Relaxed structures: CaY3

In CaY3, one Ca atom in 6 was replaced by Ba, Er or Hf. All runs used one cell of 24 atoms, in which the atoms and the lattice relaxed.

CaY3 (P63/mmc), relaxed in r2SCAN:
{"group": "P6_3/mmc", "cell": {"a": 7.431, "c": 5.842}, "sites": [["Ca", "2d", "1/3", "2/3", 0.75], ["Y", "6h", 0.164, 0.3281, 0.25]]}

CaY3 (P63/mmc), relaxed in PBEsol:
{"group": "P6_3/mmc", "cell": {"a": 7.265, "c": 5.71}, "sites": [["Ca", "2c", "1/3", "2/3", 0.25], ["Y", "6h", 0.1639, 0.3278, 0.75]]}

Ba substituting for Ca in CaY3 (P63/mmc), 1 in 6, relaxed in r2SCAN:
{"group": "R32", "cell": {"a": 12.944, "c": 17.543}, "sites": [["Ba", "3b", 0, 0, 0.5], ["Ca", "6c", 0, 0, 0.1667], ["Ca", "9d", 0, 0.3339, 0], ["Y", "9d", 0, 0.8312, 0], ["Y", "9e", 0, 0.5021, 0.5], ["Y", "18f", 0.0008, 0.8296, 0.3307], ["Y", "18f", 0.0028, 0.5056, 0.8316]]}

Ba substituting for Ca in CaY3 (P63/mmc), 1 in 6, relaxed in PBEsol:
{"group": "R32", "cell": {"a": 12.637, "c": 17.147}, "sites": [["Ba", "3a", 0, 0, 0], ["Ca", "6c", 0, 0, 0.3334], ["Ca", "9e", 0, 0.3336, 0.5], ["Y", "9d", 0, 0.5025, 0], ["Y", "9e", 0, 0.8311, 0.5], ["Y", "18f", 0.0007, 0.8296, 0.8317], ["Y", "18f", 0.0021, 0.5051, 0.3322]]}

Hf substituting for Ca in CaY3 (P63/mmc), 1 in 6, relaxed in r2SCAN:
{"group": "R32", "cell": {"a": 12.742, "c": 17.388}, "sites": [["Ca", "6c", 0, 0, 0.1666], ["Ca", "9d", 0, 0.3306, 0], ["Hf", "3b", 0, 0, 0.5], ["Y", "9d", 0, 0.828, 0], ["Y", "9e", 0, 0.5047, 0.5], ["Y", "18f", 0.0011, 0.8373, 0.342], ["Y", "18f", 0.009, 0.5053, 0.1657]]}

Hf substituting for Ca in CaY3 (P63/mmc), 1 in 6, relaxed in PBEsol:
{"group": "R32", "cell": {"a": 12.468, "c": 16.998}, "sites": [["Ca", "6c", 0, 0, 0.3339], ["Ca", "9e", 0, 0.331, 0.5], ["Hf", "3a", 0, 0, 0], ["Y", "9d", 0, 0.5041, 0], ["Y", "9e", 0, 0.8281, 0.5], ["Y", "18f", 0.0015, 0.8372, 0.8404], ["Y", "18f", 0.0086, 0.5057, 0.6661]]}
